Crystal record: IrPtO4 (P-3m1)

The starting structure is that of PtO2 (P-3m1), with 1/2 of the Pt replaced by Ir in one ordered arrangement.

PBE+D3(BJ): plane-wave DFT (VASP), gave the structure
r2SCAN+rVV10: meta-GGA DFT (VASP), relaxed for itself

Computing times, on virtual CPUs of a shared server
Method | k-points | One run
PBE+D3(BJ) (VASP) | 13×13×4 | 97 s on 1 CPU
r2SCAN+rVV10 (VASP) | 13×13×4 | 3.7 min on 4 CPUs
One run is the wall time to compute the 6-atom cell from scratch, at fixed geometry with those k-points, plus any analysis of its bands, orbitals and charges, which differs between methods.

The density of states is a broadened average over interpolated bands, and can be 20% or more from the value at the Fermi level itself.

The crystal is trigonal (P-3m1). Its primitive cell in POSCAR format:
IrPtO4
1.0
-3.1445 0 0
1.5722 -2.7232 0
0 0 8.3664
O Ir Pt
4 1 1
Direct
0.3333 0.6667 0.3926
0.6667 0.3333 0.1124
0.3333 0.6667 0.8876
0.6667 0.3333 0.6074
0 0 0.5
0 0 0

At 0 K, PBE+D3(BJ) finds no imaginary vibration at the zone centre.

Property | Method and value
Formation energy (eV/atom) | PBE+D3(BJ) gives −0.487, r2SCAN+rVV10 gives −0.647
Volume per atom (Å³) | PBE+D3(BJ) gives 11.94, r2SCAN+rVV10 gives 11.47
Bulk modulus (GPa) | PBE+D3(BJ) gives 80
Density of states at E_F (states/eV per atom) | PBE+D3(BJ) gives 0.44, r2SCAN+rVV10 gives 0.43
Shear modulus (GPa) | PBE+D3(BJ) gives 48
Highest phonon at Γ (cm⁻¹) | PBE+D3(BJ) gives 571

It has no band gap in PBE+D3(BJ), and the states at the Fermi level are mainly Ir d and O p.